Relaxed structures: Ge6Si5C3

Hydrostatic pressure was applied to Ge6Si5C3. The atoms and the lattice relaxed at each pressure.

Ge6Si5C3 (Cm), relaxed in PBEsol (GPAW):
{"group": "Cm", "cell": {"a": 25.691, "b": 3.578, "c": 5.163, "beta": 101.12}, "sites": [["C", "2a", 0.0031, 0.5, 0.7342], ["C", "2a", 0.1411, 0.5, 0.8692], ["C", "2a", 0.3576, 0.5, 0.8808], ["Ge", "2a", 0.0692, 0, 0.2986], ["Ge", "2a", 0.0718, 0.5, 0.6016], ["Ge", "2a", 0.1436, 0, 0.0807], ["Ge", "2a", 0.2903, 0.5, 0.0342], ["Ge", "2a", 0.435, 0, 0.459], ["Ge", "2a", 0.4951, 0.5, 0.9361], ["Si", "2a", 0.204, 0.5, 0.7228], ["Si", "2a", 0.2127, 0, 0.455], ["Si", "2a", 0.2939, 0, 0.3311], ["Si", "2a", 0.3624, 0, 0.6968], ["Si", "2a", 0.4204, 0.5, 0.1499]]}

Ge6Si5C3 (Cm), at 2 GPa, relaxed in r2SCAN (VASP):
{"group": "Cm", "cell": {"a": 25.554, "b": 3.564, "c": 5.126, "beta": 101.16}, "sites": [["C", "2a", 0.003, 0.5, 0.7347], ["C", "2a", 0.1412, 0.5, 0.8699], ["C", "2a", 0.3578, 0.5, 0.8808], ["Ge", "2a", 0.0694, 0, 0.3009], ["Ge", "2a", 0.0718, 0.5, 0.6], ["Ge", "2a", 0.1434, 0, 0.0831], ["Ge", "2a", 0.2903, 0.5, 0.0351], ["Ge", "2a", 0.435, 0, 0.4575], ["Ge", "2a", 0.4956, 0.5, 0.939], ["Si", "2a", 0.2042, 0.5, 0.7231], ["Si", "2a", 0.2124, 0, 0.4562], ["Si", "2a", 0.2931, 0, 0.3279], ["Si", "2a", 0.362, 0, 0.6911], ["Si", "2a", 0.4208, 0.5, 0.1507]]}

Ge6Si5C3 (Cm), at 2 GPa, relaxed in PBEsol (GPAW):
{"group": "Cm", "cell": {"a": 25.551, "b": 3.553, "c": 5.136, "beta": 101.1}, "sites": [["C", "2a", 0.0031, 0.5, 0.7348], ["C", "2a", 0.1411, 0.5, 0.8695], ["C", "2a", 0.3574, 0.5, 0.88], ["Ge", "2a", 0.0692, 0, 0.2982], ["Ge", "2a", 0.0719, 0.5, 0.6022], ["Ge", "2a", 0.1436, 0, 0.0807], ["Ge", "2a", 0.29, 0.5, 0.033], ["Ge", "2a", 0.435, 0, 0.4594], ["Ge", "2a", 0.495, 0.5, 0.9361], ["Si", "2a", 0.204, 0.5, 0.723], ["Si", "2a", 0.2128, 0, 0.4544], ["Si", "2a", 0.2941, 0, 0.3313], ["Si", "2a", 0.3625, 0, 0.6975], ["Si", "2a", 0.4202, 0.5, 0.1498]]}

Ge6Si5C3 (Cm), at 4 GPa, relaxed in r2SCAN (VASP):
{"group": "Cm", "cell": {"a": 25.425, "b": 3.543, "c": 5.1, "beta": 101.15}, "sites": [["C", "2a", 0.0031, 0.5, 0.7352], ["C", "2a", 0.1412, 0.5, 0.8702], ["C", "2a", 0.3577, 0.5, 0.8801], ["Ge", "2a", 0.0693, 0, 0.3008], ["Ge", "2a", 0.0718, 0.5, 0.6005], ["Ge", "2a", 0.1434, 0, 0.083], ["Ge", "2a", 0.2902, 0.5, 0.0342], ["Ge", "2a", 0.435, 0, 0.4578], ["Ge", "2a", 0.4955, 0.5, 0.939], ["Si", "2a", 0.2042, 0.5, 0.7233], ["Si", "2a", 0.2125, 0, 0.4557], ["Si", "2a", 0.2933, 0, 0.328], ["Si", "2a", 0.3621, 0, 0.6917], ["Si", "2a", 0.4207, 0.5, 0.1506]]}

Ge6Si5C3 (Cm), at 4 GPa, relaxed in PBEsol (GPAW):
{"group": "Cm", "cell": {"a": 25.42, "b": 3.53, "c": 5.111, "beta": 101.07}, "sites": [["C", "2a", 0.0032, 0.5, 0.7353], ["C", "2a", 0.141, 0.5, 0.8698], ["C", "2a", 0.3573, 0.5, 0.8793], ["Ge", "2a", 0.0691, 0, 0.2979], ["Ge", "2a", 0.0719, 0.5, 0.6026], ["Ge", "2a", 0.1437, 0, 0.0806], ["Ge", "2a", 0.2898, 0.5, 0.0319], ["Ge", "2a", 0.435, 0, 0.4598], ["Ge", "2a", 0.4949, 0.5, 0.9361], ["Si", "2a", 0.204, 0.5, 0.7231], ["Si", "2a", 0.2129, 0, 0.4537], ["Si", "2a", 0.2944, 0, 0.3317], ["Si", "2a", 0.3626, 0, 0.6983], ["Si", "2a", 0.4201, 0.5, 0.1497]]}

Ge6Si5C3 (Cm), at 6 GPa, relaxed in r2SCAN (VASP):
{"group": "Cm", "cell": {"a": 25.305, "b": 3.523, "c": 5.076, "beta": 101.13}, "sites": [["C", "2a", 0.0031, 0.5, 0.7356], ["C", "2a", 0.1411, 0.5, 0.8705], ["C", "2a", 0.3576, 0.5, 0.8795], ["Ge", "2a", 0.0693, 0, 0.3006], ["Ge", "2a", 0.0718, 0.5, 0.6008], ["Ge", "2a", 0.1434, 0, 0.0828], ["Ge", "2a", 0.29, 0.5, 0.0334], ["Ge", "2a", 0.435, 0, 0.4582], ["Ge", "2a", 0.4955, 0.5, 0.9389], ["Si", "2a", 0.2042, 0.5, 0.7235], ["Si", "2a", 0.2125, 0, 0.4553], ["Si", "2a", 0.2934, 0, 0.3281], ["Si", "2a", 0.3622, 0, 0.6923], ["Si", "2a", 0.4207, 0.5, 0.1505]]}

Ge6Si5C3 (Cm), at 6 GPa, relaxed in PBEsol (GPAW):
{"group": "Cm", "cell": {"a": 25.299, "b": 3.508, "c": 5.088, "beta": 101.04}, "sites": [["C", "2a", 0.0032, 0.5, 0.7358], ["C", "2a", 0.141, 0.5, 0.87], ["C", "2a", 0.3572, 0.5, 0.8787], ["Ge", "2a", 0.0691, 0, 0.2974], ["Ge", "2a", 0.0719, 0.5, 0.6031], ["Ge", "2a", 0.1437, 0, 0.0806], ["Ge", "2a", 0.2896, 0.5, 0.0308], ["Ge", "2a", 0.435, 0, 0.4603], ["Ge", "2a", 0.4948, 0.5, 0.9362], ["Si", "2a", 0.204, 0.5, 0.7232], ["Si", "2a", 0.213, 0, 0.4531], ["Si", "2a", 0.2947, 0, 0.332], ["Si", "2a", 0.3628, 0, 0.6991], ["Si", "2a", 0.42, 0.5, 0.1497]]}

Ge6Si5C3 (Cm), at 8 GPa, relaxed in r2SCAN (VASP):
{"group": "Cm", "cell": {"a": 25.191, "b": 3.504, "c": 5.054, "beta": 101.12}, "sites": [["C", "2a", 0.0032, 0.5, 0.736], ["C", "2a", 0.1411, 0.5, 0.8708], ["C", "2a", 0.3575, 0.5, 0.879], ["Ge", "2a", 0.0693, 0, 0.3003], ["Ge", "2a", 0.0719, 0.5, 0.6011], ["Ge", "2a", 0.1434, 0, 0.0826], ["Ge", "2a", 0.2899, 0.5, 0.0327], ["Ge", "2a", 0.435, 0, 0.4585], ["Ge", "2a", 0.4954, 0.5, 0.9388], ["Si", "2a", 0.2042, 0.5, 0.7237], ["Si", "2a", 0.2126, 0, 0.4548], ["Si", "2a", 0.2936, 0, 0.3284], ["Si", "2a", 0.3623, 0, 0.6929], ["Si", "2a", 0.4206, 0.5, 0.1505]]}

Ge6Si5C3 (Cm), at 8 GPa, relaxed in PBEsol (GPAW):
{"group": "Cm", "cell": {"a": 25.185, "b": 3.487, "c": 5.067, "beta": 101.0}, "sites": [["C", "2a", 0.0033, 0.5, 0.7362], ["C", "2a", 0.141, 0.5, 0.8702], ["C", "2a", 0.3571, 0.5, 0.8783], ["Ge", "2a", 0.069, 0, 0.297], ["Ge", "2a", 0.072, 0.5, 0.6034], ["Ge", "2a", 0.1438, 0, 0.0805], ["Ge", "2a", 0.2894, 0.5, 0.0298], ["Ge", "2a", 0.435, 0, 0.4608], ["Ge", "2a", 0.4947, 0.5, 0.9363], ["Si", "2a", 0.2039, 0.5, 0.7232], ["Si", "2a", 0.2132, 0, 0.4523], ["Si", "2a", 0.295, 0, 0.3324], ["Si", "2a", 0.3629, 0, 0.7], ["Si", "2a", 0.4198, 0.5, 0.1496]]}
